Ta3Br8 (P-3m1)

The starting structure is that of Nb3Cl8 (P-3m1), with Nb replaced by Ta and Cl replaced by Br.

We optimised the atoms and lattice with plane-wave PBE+D3(BJ) in GPAW, keeping the symmetry.

Computing times, on virtual CPUs of a shared server
Method | k-points | One run
PBE+D3(BJ) (GPAW) | 6×6×3 | 7.1 min on 8 CPUs
One run is the wall time to compute the 22-atom cell from scratch, at fixed geometry with those k-points, plus any analysis of its bands, orbitals and charges, which differs between methods.

The density of states is a broadened average over interpolated bands, and can be 20% or more from the value at the Fermi level itself. The orbitals' densities at the program's own Fermi level add up to more than the PBE+D3(BJ) density of states. Two such values in three are over 10% too low, and some by half. The formation energy's elemental references include the Br2 molecule.

The crystal is trigonal (P-3m1). Its primitive cell in extended XYZ format, in Å:
22
Lattice="7.0348 0 0 -3.5174 6.0923 0 0 0 12.9816" pbc="T T T"
Br 3.517 2.031 1.182
Br 0 4.062 11.799
Br 0 4.062 4.594
Br 3.517 2.031 8.388
Br 1.797 5.099 1.759
Br -1.797 5.099 1.759
Br 0 1.987 1.759
Br 5.314 0.994 11.222
Br 1.721 0.994 11.222
Br 3.517 4.105 11.222
Br 1.76 1.016 4.962
Br 5.275 1.016 4.962
Br 3.517 4.06 4.962
Br -1.757 5.076 8.019
Br 1.757 5.076 8.019
Br 0 2.033 8.019
Ta 3.517 0.389 3.187
Ta 4.939 2.852 3.187
Ta 2.096 2.852 3.187
Ta 0 5.703 9.794
Ta 1.422 3.241 9.794
Ta -1.422 3.241 9.794

Formation energy (eV/atom): PBE+D3(BJ) gives −1.050
Volume per atom (Å³): PBE+D3(BJ) gives 25.29
Density of states within 0.4 eV of E_F (states/eV per atom): PBE+D3(BJ) gives 0.25

It has no band gap in PBE+D3(BJ), and the states at the Fermi level are mainly Ta d and Br p.